Relaxed structures: Ca2PdNi3As4

In Ca2PdNi3As4, one Pd atom in 4 was replaced by In or Au. All runs used one cell of 40 atoms, in which the atoms and the lattice relaxed.

Ca2PdNi3As4 (P-4m2), relaxed in r2SCAN:
{"group": "P-4m2", "cell": {"a": 4.178, "c": 9.642}, "sites": [["As", "1c", 0.5, 0.5, 0.5], ["As", "1d", 0, 0, 0.5], ["As", "2g", 0, 0.5, 0.8579], ["Ca", "2g", 0, 0.5, 0.2527], ["Ni", "1a", 0, 0, 0], ["Ni", "2g", 0, 0.5, 0.6171], ["Pd", "1b", 0.5, 0.5, 0]]}

Ca2PdNi3As4 (P-4m2), relaxed in PBEsol:
{"group": "P-4m2", "cell": {"a": 4.139, "c": 9.615}, "sites": [["As", "1c", 0.5, 0.5, 0.5], ["As", "1d", 0, 0, 0.5], ["As", "2g", 0, 0.5, 0.8583], ["Ca", "2g", 0, 0.5, 0.2525], ["Ni", "1a", 0, 0, 0], ["Ni", "2g", 0, 0.5, 0.6191], ["Pd", "1b", 0.5, 0.5, 0]]}

Ca2PdNi3As4 (P-4m2), relaxed in HSE06:
{"group": "P-4m2", "cell": {"a": 4.177, "c": 9.603}, "sites": [["As", "1c", 0.5, 0.5, 0.5], ["As", "1d", 0, 0, 0.5], ["As", "2g", 0, 0.5, 0.8606], ["Ca", "2g", 0, 0.5, 0.2509], ["Ni", "1a", 0, 0, 0], ["Ni", "2g", 0, 0.5, 0.6168], ["Pd", "1b", 0.5, 0.5, 0]]}

In substituting for Pd in Ca2PdNi3As4 (P-4m2), 1 in 4, relaxed in r2SCAN:
{"group": "I-4m2", "cell": {"a": 8.369, "c": 19.522}, "sites": [["As", "2c", 0, 0.5, 0.25], ["As", "2d", 0, 0.5, 0.75], ["As", "4e", 0, 0, 0.2517], ["As", "8h", 0.249, 0.251, 0.75], ["As", "8i", 0, 0.25, 0.5717], ["As", "8i", 0, 0.2608, 0.0751], ["Ca", "8i", 0, 0.2472, 0.3725], ["Ca", "8i", 0, 0.2547, 0.8696], ["In", "2a", 0, 0, 0], ["Ni", "8g", 0.2425, 0.2425, 0.5], ["Ni", "8i", 0, 0.2483, 0.1937], ["Ni", "8i", 0, 0.2501, 0.691], ["Pd", "2b", 0, 0, 0.5], ["Pd", "4f", 0, 0.5, 0.5022]]}

In substituting for Pd in Ca2PdNi3As4 (P-4m2), 1 in 4, relaxed in PBEsol:
{"group": "I-4m2", "cell": {"a": 8.295, "c": 19.44}, "sites": [["As", "2c", 0, 0.5, 0.25], ["As", "2d", 0, 0.5, 0.75], ["As", "4e", 0, 0, 0.2516], ["As", "8h", 0.2489, 0.2511, 0.75], ["As", "8i", 0, 0.2498, 0.5713], ["As", "8i", 0, 0.2623, 0.0749], ["Ca", "8i", 0, 0.2467, 0.3725], ["Ca", "8i", 0, 0.254, 0.8699], ["In", "2a", 0, 0, 0], ["Ni", "8g", 0.2445, 0.2445, 0.5], ["Ni", "8i", 0, 0.2485, 0.1928], ["Ni", "8i", 0, 0.2503, 0.6901], ["Pd", "2b", 0, 0, 0.5], ["Pd", "4f", 0, 0.5, 0.5022]]}

In substituting for Pd in Ca2PdNi3As4 (P-4m2), 1 in 4, relaxed in HSE06:
{"group": "I-4m2", "cell": {"a": 8.334, "c": 19.577}, "sites": [["As", "2c", 0, 0.5, 0.25], ["As", "2d", 0, 0.5, 0.75], ["As", "4e", 0, 0, 0.2522], ["As", "8h", 0.2482, 0.2518, 0.75], ["As", "8i", 0, 0.2501, 0.5705], ["As", "8i", 0, 0.2608, 0.0751], ["Ca", "8i", 0, 0.2474, 0.3731], ["Ca", "8i", 0, 0.254, 0.8703], ["In", "2a", 0, 0, 0], ["Ni", "8g", 0.2428, 0.2428, 0.5], ["Ni", "8i", 0, 0.2477, 0.1941], ["Ni", "8i", 0, 0.2504, 0.6902], ["Pd", "2b", 0, 0, 0.5], ["Pd", "4f", 0, 0.5, 0.5017]]}

Au substituting for Pd in Ca2PdNi3As4 (P-4m2), 1 in 4, relaxed in r2SCAN:
{"group": "I-4m2", "cell": {"a": 8.378, "c": 19.325}, "sites": [["As", "2c", 0, 0.5, 0.25], ["As", "2d", 0, 0.5, 0.75], ["As", "4e", 0, 0, 0.2504], ["As", "8h", 0.2492, 0.2508, 0.75], ["As", "8i", 0, 0.2505, 0.5714], ["As", "8i", 0, 0.2562, 0.0726], ["Au", "2a", 0, 0, 0], ["Ca", "8i", 0, 0.2489, 0.8735], ["Ca", "8i", 0, 0.2494, 0.3729], ["Ni", "8g", 0.242, 0.242, 0.5], ["Ni", "8i", 0, 0.2497, 0.1926], ["Ni", "8i", 0, 0.2501, 0.6915], ["Pd", "2b", 0, 0, 0.5], ["Pd", "4f", 0, 0.5, 0.5012]]}

Au substituting for Pd in Ca2PdNi3As4 (P-4m2), 1 in 4, relaxed in PBEsol:
{"group": "I-4m2", "cell": {"a": 8.298, "c": 19.274}, "sites": [["As", "2c", 0, 0.5, 0.25], ["As", "2d", 0, 0.5, 0.75], ["As", "4e", 0, 0, 0.2503], ["As", "8h", 0.2493, 0.2507, 0.75], ["As", "8i", 0, 0.2502, 0.5711], ["As", "8i", 0, 0.2565, 0.0723], ["Au", "2a", 0, 0, 0], ["Ca", "8i", 0, 0.2492, 0.3731], ["Ca", "8i", 0, 0.2492, 0.8734], ["Ni", "8g", 0.2439, 0.2439, 0.5], ["Ni", "8i", 0, 0.2498, 0.1915], ["Ni", "8i", 0, 0.25, 0.6905], ["Pd", "2b", 0, 0, 0.5], ["Pd", "4f", 0, 0.5, 0.5013]]}

Au substituting for Pd in Ca2PdNi3As4 (P-4m2), 1 in 4, relaxed in HSE06:
{"group": "I-4m2", "cell": {"a": 8.36, "c": 19.313}, "sites": [["As", "2c", 0, 0.5, 0.25], ["As", "2d", 0, 0.5, 0.75], ["As", "4e", 0, 0, 0.2508], ["As", "8h", 0.2487, 0.2513, 0.75], ["As", "8i", 0, 0.2508, 0.5701], ["As", "8i", 0, 0.2566, 0.0723], ["Au", "2a", 0, 0, 0], ["Ca", "8i", 0, 0.2485, 0.8742], ["Ca", "8i", 0, 0.2496, 0.3736], ["Ni", "8g", 0.2417, 0.2417, 0.5], ["Ni", "8i", 0, 0.2496, 0.1931], ["Ni", "8i", 0, 0.2505, 0.691], ["Pd", "2b", 0, 0, 0.5], ["Pd", "4f", 0, 0.5, 0.5009]]}
